Relaxed structures: Mg3Hf2TiIr3Al3

Biaxial strain was applied to Mg3Hf2TiIr3Al3 in the (001) plane. Positive strain is tensile. The atoms and the rest of the lattice relaxed, so that the only stress is the imposed one.

Mg3Hf2TiIr3Al3 (Imm2), -0.75% biaxial strain in the (001) plane, relaxed in r2SCAN:
{"group": "Imm2", "cell": {"a": 4.444, "b": 13.322, "c": 6.403}, "sites": [["Al", "2b", 0, 0.5, 0.7456], ["Al", "4d", 0, 0.1698, 0.7516], ["Hf", "4d", 0, 0.1652, 0.2494], ["Ir", "2a", 0, 0, 0.5097], ["Ir", "4d", 0, 0.3361, 0.4947], ["Mg", "2a", 0, 0, 0.982], ["Mg", "4d", 0, 0.3392, 0.0094], ["Ti", "2b", 0, 0.5, 0.2524]]}

Mg3Hf2TiIr3Al3 (Imm2), -0.75% biaxial strain in the (001) plane, relaxed in PBEsol:
{"group": "Imm2", "cell": {"a": 4.428, "b": 13.276, "c": 6.385}, "sites": [["Al", "2a", 0, 0, 0.2545], ["Al", "4d", 0, 0.3301, 0.2484], ["Hf", "4d", 0, 0.3348, 0.7506], ["Ir", "2b", 0, 0.5, 0.4905], ["Ir", "4d", 0, 0.164, 0.5052], ["Mg", "2b", 0, 0.5, 0.0182], ["Mg", "4d", 0, 0.1607, 0.9905], ["Ti", "2a", 0, 0, 0.7476]]}

Mg3Hf2TiIr3Al3 (Imm2), +0.75% biaxial strain in the (001) plane, relaxed in r2SCAN:
{"group": "Imm2", "cell": {"a": 4.511, "b": 13.523, "c": 6.283}, "sites": [["Al", "2a", 0, 0, 0.2541], ["Al", "4d", 0, 0.33, 0.2485], ["Hf", "4d", 0, 0.3345, 0.7506], ["Ir", "2b", 0, 0.5, 0.4914], ["Ir", "4d", 0, 0.1637, 0.5048], ["Mg", "2b", 0, 0.5, 0.0176], ["Mg", "4d", 0, 0.1606, 0.9907], ["Ti", "2a", 0, 0, 0.7475]]}

Mg3Hf2TiIr3Al3 (Imm2), +0.75% biaxial strain in the (001) plane, relaxed in PBEsol:
{"group": "Imm2", "cell": {"a": 4.495, "b": 13.476, "c": 6.26}, "sites": [["Al", "2b", 0, 0.5, 0.7457], ["Al", "4d", 0, 0.1701, 0.7515], ["Hf", "4d", 0, 0.1656, 0.2494], ["Ir", "2a", 0, 0, 0.5083], ["Ir", "4d", 0, 0.3362, 0.4953], ["Mg", "2a", 0, 0, 0.9822], ["Mg", "4d", 0, 0.3396, 0.0094], ["Ti", "2b", 0, 0.5, 0.2525]]}

Mg3Hf2TiIr3Al3 (Imm2), +1.5% biaxial strain in the (001) plane, relaxed in r2SCAN:
{"group": "Imm2", "cell": {"a": 4.544, "b": 13.624, "c": 6.228}, "sites": [["Al", "2b", 0, 0.5, 0.746], ["Al", "4d", 0, 0.17, 0.7514], ["Hf", "4d", 0, 0.1657, 0.2494], ["Ir", "2a", 0, 0, 0.508], ["Ir", "4d", 0, 0.3364, 0.4954], ["Mg", "2a", 0, 0, 0.9827], ["Mg", "4d", 0, 0.3395, 0.0092], ["Ti", "2b", 0, 0.5, 0.2526]]}

Mg3Hf2TiIr3Al3 (Imm2), +1.5% biaxial strain in the (001) plane, relaxed in PBEsol:
{"group": "Imm2", "cell": {"a": 4.528, "b": 13.577, "c": 6.203}, "sites": [["Al", "2b", 0, 0.5, 0.7458], ["Al", "4d", 0, 0.1702, 0.7514], ["Hf", "4d", 0, 0.1657, 0.2494], ["Ir", "2a", 0, 0, 0.5077], ["Ir", "4d", 0, 0.3363, 0.4956], ["Mg", "2a", 0, 0, 0.9826], ["Mg", "4d", 0, 0.3397, 0.0092], ["Ti", "2b", 0, 0.5, 0.2526]]}

Mg3Hf2TiIr3Al3 (Imm2), +1.5% biaxial strain in the (001) plane, other dimensions held, relaxed in r2SCAN:
{"group": "Imm2", "cell": {"a": 4.544, "b": 13.624, "c": 6.341}, "sites": [["Al", "2b", 0, 0.5, 0.7453], ["Al", "4d", 0, 0.1702, 0.7517], ["Hf", "4d", 0, 0.1655, 0.2494], ["Ir", "2a", 0, 0, 0.5085], ["Ir", "4d", 0, 0.3363, 0.4952], ["Mg", "2a", 0, 0, 0.9816], ["Mg", "4d", 0, 0.3397, 0.0097], ["Ti", "2b", 0, 0.5, 0.2528]]}

Mg3Hf2TiIr3Al3 (Imm2), +1.5% biaxial strain in the (001) plane, other dimensions held, relaxed in PBEsol:
{"group": "Imm2", "cell": {"a": 4.528, "b": 13.577, "c": 6.321}, "sites": [["Al", "2a", 0, 0, 0.2548], ["Al", "4d", 0, 0.3297, 0.2483], ["Hf", "4d", 0, 0.3345, 0.7506], ["Ir", "2b", 0, 0.5, 0.4918], ["Ir", "4d", 0, 0.1639, 0.5047], ["Mg", "2b", 0, 0.5, 0.0185], ["Mg", "4d", 0, 0.1602, 0.9902], ["Ti", "2a", 0, 0, 0.7472]]}
